Relaxed structures: HfSSe

In HfSSe, every Hf atom was replaced by Ti, Zr or Sn. Each began in the structure of HfSSe, and the atoms and the lattice relaxed within its symmetry.

HfSSe (C2/m), relaxed in PBE+D3(BJ):
{"group": "C2/m", "cell": {"a": 13.457, "b": 3.659, "c": 6.335, "beta": 117.14}, "sites": [["Hf", "2a", 0, 0, 0], ["Hf", "2d", 0, 0.5, 0.5], ["S", "4i", 0.119, 0, 0.7829], ["Se", "4i", 0.1354, 0.5, 0.2968]]}

TiSSe (C2/m), relaxed in PBE+D3(BJ):
{"group": "C2/m", "cell": {"a": 12.863, "b": 3.411, "c": 5.919, "beta": 116.4}, "sites": [["S", "4i", 0.1212, 0, 0.7849], ["Se", "4i", 0.1382, 0.5, 0.2991], ["Ti", "2a", 0, 0, 0], ["Ti", "2d", 0, 0.5, 0.5]]}

ZrSSe (C2/m), relaxed in PBE+D3(BJ):
{"group": "C2/m", "cell": {"a": 13.388, "b": 3.682, "c": 6.377, "beta": 117.54}, "sites": [["S", "4i", 0.1206, 0, 0.7847], ["Se", "4i", 0.1373, 0.5, 0.2989], ["Zr", "2a", 0, 0, 0], ["Zr", "2d", 0, 0.5, 0.5]]}

TiSSe (C2/m), held on the lattice of HfSSe, relaxed in PBE+D3(BJ):
{"group": "C2/m", "cell": {"a": 13.455, "b": 3.663, "c": 6.332, "beta": 117.16}, "sites": [["S", "4i", 0.1079, 0, 0.7728], ["Se", "4i", 0.1263, 0.5, 0.2878], ["Ti", "2a", 0, 0, 0], ["Ti", "2d", 0, 0.5, 0.5]]}
